Computed properties of NiAu2 (Cmcm)

This crystal was built from NiAu2 (I4/mmm) by rearranging the Ni and Au atoms into a pattern of space group Cmcm.

Structure relaxed by r2SCAN in the program VASP. Also run on that structure: RPA@r2SCAN (VASP). Relaxed separately: PBEsol (VASP).

Computing times, on virtual CPUs of a shared Intel Xeon server
Method | k-points | One run
r2SCAN (VASP) | 9×9×9 | 5.2 min on 2 CPUs
PBEsol (VASP) | 9×9×9 | 1.8 min on 1 CPU
TM (VASP) | 9×9×9 | 6.1 min on 2 CPUs
SCAN (VASP) | 9×9×9 | 3.7 min on 4 CPUs
RPA@r2SCAN (VASP) | n/a | 1.9 h on 16 CPUs
One run is the wall time to compute the 6-atom cell from scratch, at fixed geometry with those k-points, plus any analysis of its bands, orbitals and charges, which differs between methods. The RPA's time for a cell covers about twenty starts of its program, on the primitive cell and several k-meshes, which count as one run.

The properties listed below are for a state with no moment on Ni. The RPA's numerical error is about 5 meV per atom in a crystal with a clear gap and 15 in one without, or at times three times that, so it doesn't resolve smaller differences. Its formation energies count from magnetic elements whose own energies can be 0.1 to 0.2 eV per atom off. Optical values are for the mean permittivity over polarisations, from direct transitions, broadened by 0.1 eV or more, and lack excitons, local fields and phonons. They have a k-mesh of their own (14×14×14), which can leave them a few per cent off. Free electrons have Gaussian fillings of 0.2 eV here, and an assumed damping of 0.1 eV. In tests on known metals, the reflectance of orange or red light was typically 5 points off, but up to 30 in coloured ones such as copper and gold. In tests on known crystals, the index and extinction at 193 nm were typically 0.1 off, and at times 0.6.

The crystal is orthorhombic (Cmcm). Its primitive cell in extended XYZ format, in Å:
6
Lattice="-2.8834 2.8834 0 -2.6249 -2.6249 0 1.3124 1.3124 6.0381" pbc="T T T"
Au -1.312 -1.312 5.969
Au -2.754 0.129 0.069
Au -2.754 0.129 3.95
Au -1.312 -1.312 2.088
Ni 0 0 3.973
Ni -1.442 1.442 2.065

At 0 K, PBEsol finds no imaginary vibration at the zone centre. In r2SCAN another ordering, of space group I4/mmm, lies 35 meV/atom lower. In RPA@r2SCAN (VASP), at the r2SCAN geometry, another ordering, of space group I4/mmm, lies 42 meV/atom lower.

Property | r2SCAN | PBEsol | RPA@r2SCAN
Formation energy (eV/atom) | 0.109 | 0.073 | 0.096
Volume per atom (Å³) | 15.23 | 14.83 | n/a
Reflectance at 589 nm (%) | 62.6 | 62.2 | n/a
Refractive index at 589 nm | 2.63 | 2.62 | n/a
Extinction coefficient at 193 nm | 1.60 | 1.60 | n/a

It has no band gap in r2SCAN, and the states at the Fermi level are mainly Ni d. Local-orbital PBEsol in the program SIESTA has no result, as its relaxation didn't settle in 14 steps.